Relaxed structures: WO3

The amount of Pt in WO3 was varied, by putting it in place of one W atom in cells of 36 and 16 atoms. In each cell the atoms and the lattice relaxed.

WO3 (Pm-3m), relaxed in r2SCAN:
{"group": "Pm-3m", "cell": {"a": 3.796}, "sites": [["O", "3d", 0, 0, 0.5], ["W", "1a", 0, 0, 0]]}

Pt substituting for W in WO3 (Pm-3m), 11.1% Pt, spin-polarized, relaxed in r2SCAN:
{"group": "R-3", "cell": {"a": 9.318, "c": 19.749}, "sites": [["O", "9d", 0, 0.5, 0.5], ["O", "18f", 0.002, 0.8347, 0.277], ["O", "18f", 0.0022, 0.5011, 0.1661], ["O", "18f", 0.003, 0.17, 0.0558], ["O", "18f", 0.0033, 0.1679, 0.3885], ["Pt", "3a", 0, 0, 0], ["W", "6c", 0, 0, 0.3295], ["W", "18f", 0.007, 0.3488, 0.777]]}

Pt substituting for W in WO3 (Pm-3m), 25% Pt, spin-polarized, relaxed in r2SCAN:
{"group": "Im-3m", "cell": {"a": 7.582}, "sites": [["O", "12d", 0, 0.25, 0.5], ["O", "12e", 0, 0, 0.252], ["Pt", "2a", 0, 0, 0], ["W", "6b", 0, 0, 0.5]]}

Pt substituting for W in WO3 (Pm-3m), 25% Pt, spin-polarized, relaxed in PBEsol:
{"group": "Im-3m", "cell": {"a": 7.583}, "sites": [["O", "12d", 0, 0.25, 0.5], ["O", "12e", 0, 0, 0.2519], ["Pt", "2a", 0, 0, 0], ["W", "6b", 0, 0, 0.5]]}
